Relaxed structures: Nb3Ge

In Nb3Ge, one Nb atom in 24 was replaced by Zn or Re. All runs used one cell of 32 atoms, in which the atoms and the lattice relaxed.

Zn substituting for Nb in Nb3Ge (Pm-3n), 1 in 24, relaxed in r2SCAN:
{"group": "I-4m2", "cell": {"a": 10.27, "c": 10.298}, "sites": [["Ge", "8i", 0, 0.2441, 0.8804], ["Ge", "8i", 0, 0.2483, 0.375], ["Nb", "2a", 0, 0, 0], ["Nb", "2b", 0, 0, 0.5], ["Nb", "2c", 0, 0.5, 0.25], ["Nb", "4e", 0, 0, 0.2492], ["Nb", "4f", 0, 0.5, 0.0036], ["Nb", "16j", 0.1242, 0.2504, 0.624], ["Nb", "16j", 0.1265, 0.2498, 0.1255], ["Zn", "2d", 0, 0.5, 0.75]]}

Zn substituting for Nb in Nb3Ge (Pm-3n), 1 in 24, relaxed in PBEsol:
{"group": "I-4m2", "cell": {"a": 10.19, "c": 10.216}, "sites": [["Ge", "8i", 0, 0.2445, 0.8802], ["Ge", "8i", 0, 0.2483, 0.3749], ["Nb", "2a", 0, 0, 0], ["Nb", "2b", 0, 0, 0.5], ["Nb", "2c", 0, 0.5, 0.25], ["Nb", "4e", 0, 0, 0.249], ["Nb", "4f", 0, 0.5, 0.0039], ["Nb", "16j", 0.1239, 0.2506, 0.6244], ["Nb", "16j", 0.1263, 0.2497, 0.1253], ["Zn", "2d", 0, 0.5, 0.75]]}

Zn substituting for Nb in Nb3Ge (Pm-3n), 1 in 24, relaxed in r2SCAN+SOC:
{"group": "I-4m2", "cell": {"a": 10.271, "c": 10.297}, "sites": [["Ge", "8i", 0, 0.2442, 0.8804], ["Ge", "8i", 0, 0.2484, 0.375], ["Nb", "2a", 0, 0, 0], ["Nb", "2b", 0, 0, 0.5], ["Nb", "2c", 0, 0.5, 0.25], ["Nb", "4e", 0, 0, 0.2492], ["Nb", "4f", 0, 0.5, 0.0036], ["Nb", "16j", 0.1242, 0.2502, 0.6239], ["Nb", "16j", 0.1268, 0.2498, 0.1255], ["Zn", "2d", 0, 0.5, 0.75]]}

Zn substituting for Nb in Nb3Ge (Pm-3n), 1 in 24, relaxed in HSE06:
{"group": "I-4m2", "cell": {"a": 10.238, "c": 10.267}, "sites": [["Ge", "8i", 0, 0.2433, 0.8813], ["Ge", "8i", 0, 0.2478, 0.3753], ["Nb", "2a", 0, 0, 0], ["Nb", "2b", 0, 0, 0.5], ["Nb", "2c", 0, 0.5, 0.25], ["Nb", "4e", 0, 0, 0.2494], ["Nb", "4f", 0, 0.5, 0.0051], ["Nb", "16j", 0.1248, 0.2499, 0.623], ["Nb", "16j", 0.1272, 0.2498, 0.126], ["Zn", "2d", 0, 0.5, 0.75]]}

Zn substituting for Nb in Nb3Ge (Pm-3n), 1 in 24, relaxed in HISS:
{"group": "I-4m2", "cell": {"a": 10.223, "c": 10.25}, "sites": [["Ge", "8i", 0, 0.2428, 0.8812], ["Ge", "8i", 0, 0.248, 0.3756], ["Nb", "2a", 0, 0, 0], ["Nb", "2b", 0, 0, 0.5], ["Nb", "2c", 0, 0.5, 0.25], ["Nb", "4e", 0, 0, 0.2498], ["Nb", "4f", 0, 0.5, 0.0042], ["Nb", "16j", 0.125, 0.2498, 0.6232], ["Nb", "16j", 0.1268, 0.25, 0.1258], ["Zn", "2d", 0, 0.5, 0.75]]}

Re substituting for Nb in Nb3Ge (Pm-3n), 1 in 24, relaxed in r2SCAN:
{"group": "I-4m2", "cell": {"a": 10.239, "c": 10.313}, "sites": [["Ge", "8i", 0, 0.2509, 0.8761], ["Ge", "8i", 0, 0.2511, 0.3754], ["Nb", "2a", 0, 0, 0], ["Nb", "2b", 0, 0, 0.5], ["Nb", "2c", 0, 0.5, 0.25], ["Nb", "4e", 0, 0, 0.2498], ["Nb", "4f", 0, 0.5, 0.504], ["Nb", "16j", 0.1228, 0.2515, 0.6271], ["Nb", "16j", 0.1247, 0.2502, 0.1242], ["Re", "2d", 0, 0.5, 0.75]]}

Re substituting for Nb in Nb3Ge (Pm-3n), 1 in 24, relaxed in PBEsol:
{"group": "I-4m2", "cell": {"a": 10.17, "c": 10.211}, "sites": [["Ge", "8i", 0, 0.2508, 0.3755], ["Ge", "8i", 0, 0.2509, 0.8761], ["Nb", "2a", 0, 0, 0], ["Nb", "2b", 0, 0, 0.5], ["Nb", "2c", 0, 0.5, 0.25], ["Nb", "4e", 0, 0, 0.2497], ["Nb", "4f", 0, 0.5, 0.5029], ["Nb", "16j", 0.1232, 0.2514, 0.627], ["Nb", "16j", 0.1253, 0.2502, 0.1244], ["Re", "2d", 0, 0.5, 0.75]]}

Re substituting for Nb in Nb3Ge (Pm-3n), 1 in 24, relaxed in r2SCAN+SOC:
{"group": "I-4m2", "cell": {"a": 10.234, "c": 10.324}, "sites": [["Ge", "8i", 0, 0.2509, 0.8762], ["Ge", "8i", 0, 0.2509, 0.3756], ["Nb", "2a", 0, 0, 0], ["Nb", "2b", 0, 0, 0.5], ["Nb", "2c", 0, 0.5, 0.25], ["Nb", "4e", 0, 0, 0.2499], ["Nb", "4f", 0, 0.5, 0.5037], ["Nb", "16j", 0.1225, 0.2516, 0.6273], ["Nb", "16j", 0.1243, 0.2502, 0.1242], ["Re", "2d", 0, 0.5, 0.75]]}

Re substituting for Nb in Nb3Ge (Pm-3n), 1 in 24, relaxed in HSE06 (doubtful: the cells may differ in a second way, such as a distortion that only some of them made, so their differences needn't come from the stated change):
{"group": "I-4m2", "cell": {"a": 10.173, "c": 10.334}, "sites": [["Ge", "8i", 0, 0.2501, 0.8758], ["Ge", "8i", 0, 0.2508, 0.376], ["Nb", "2a", 0, 0, 0], ["Nb", "2b", 0, 0, 0.5], ["Nb", "2c", 0, 0.5, 0.25], ["Nb", "4e", 0, 0, 0.2505], ["Nb", "4f", 0, 0.5, 0.505], ["Nb", "16j", 0.122, 0.2501, 0.1239], ["Nb", "16j", 0.1222, 0.2517, 0.6276], ["Re", "2d", 0, 0.5, 0.75]]}

Re substituting for Nb in Nb3Ge (Pm-3n), 1 in 24, relaxed in HISS (doubtful: the cells may differ in a second way, such as a distortion that only some of them made, so their differences needn't come from the stated change):
{"group": "I-4m2", "cell": {"a": 10.153, "c": 10.324}, "sites": [["Ge", "8i", 0, 0.2502, 0.8757], ["Ge", "8i", 0, 0.2509, 0.3761], ["Nb", "2a", 0, 0, 0], ["Nb", "2b", 0, 0, 0.5], ["Nb", "2c", 0, 0.5, 0.25], ["Nb", "4e", 0, 0, 0.2507], ["Nb", "4f", 0, 0.5, 0.5055], ["Nb", "16j", 0.1221, 0.2501, 0.1239], ["Nb", "16j", 0.1225, 0.2518, 0.6275], ["Re", "2d", 0, 0.5, 0.75]]}
